Tetragonal Ni8Al3C from first principles

This crystal was modelled from W2B (I4/mcm) by replacing B by Al, then replacing 25% of the Al by C in an ordered pattern, then replacing W by Ni.

Method
The geometry is from r2SCAN (our DFT code, 500 eV cutoff) under symmetry constraints. Values from the hybrid HSE06 (our DFT code) and PBEsol (our DFT code) follow a separate relaxation.

Computing times, on virtual CPUs of a shared AMD EPYC server
Method | k-points | One run
r2SCAN (our DFT code) | 7×6×6 | 78 s on 1 CPU
r2SCAN (VASP) | 7×6×6 | not given
PBEsol (our DFT code) | 7×6×6 | 46 s on 1 CPU
rSCAN (VASP) | 7×6×6 | not given
HSE06 (our DFT code) | 7×6×6 | 73 s on 8 CPUs
PBEsol+DMFT (w2dynamics) | 8×8×8 | not given
One run is the wall time to compute the 12-atom cell from scratch, at fixed geometry with those k-points, plus any analysis of its bands, orbitals and charges, which differs between methods. DMFT's k-points and times are for primitive cells, which can have fewer atoms, and one run covers its bands and all the iterations of its loop.

A machine-learned potential finds that this structure, once disturbed, distorts and gains at least 202 meV per atom. The properties listed below are for a state with no moment on Ni. The formation energy's elemental references include diamond-cubic C. HSE06 tends to make a metal's bands too wide and its moments too large, so a GGA is often nearer to measurement. The density of states is a broadened average over interpolated bands, and can be 20% or more from the value at the Fermi level itself.

Properties
Property | r2SCAN | HSE06 | PBEsol
Formation energy (eV/atom) | −0.003 | −0.011 | −0.040
Volume per atom (Å³) | 11.11 | 11.08 | 11.08
Bulk modulus (GPa) | n/a | n/a | 159
Density of states within 0.4 eV of E_F (states/eV per atom) | 0.64 | 0.37 | 0.69
Shear modulus (GPa) | n/a | n/a | 35
Debye temperature from elasticity (K) | n/a | n/a | 336

It has no band gap in r2SCAN, and the states at the Fermi level are mainly Ni d. It has none in HSE06 either. Dynamical mean-field theory (PBEsol+DMFT in w2dynamics; U = 8.5 eV and J = 0.93 eV on Ni d) describes the paramagnet at 600 K. Such results depend on U and J. The paramagnet is a Fermi liquid. It has a mass enhancement of 1.4 and no large unscreened d moment.

Stability
At 0 K, r2SCAN finds no imaginary vibration at the zone centre, though HSE06 finds a vibration that is very soft or unstable.

Structure
The crystal is tetragonal (P422). Its primitive cell in fractional coordinates:
a, b, c = 4.964, 5.182, 5.182 Å; α, β, γ = 90°, 90°, 90°
C 0.75 0 0
Al 0.25 0.5 0.5
Al 0.25 0 0
Al 0.75 0.5 0.5
Ni 0.9648 0.6793 0.1423
Ni 0.5352 0.1423 0.6793
Ni 0.5352 0.8577 0.3207
Ni 0.9648 0.3207 0.8577
Ni 0.9648 0.1423 0.3207
Ni 0.5352 0.6793 0.8577
Ni 0.5352 0.3207 0.1423
Ni 0.9648 0.8577 0.6793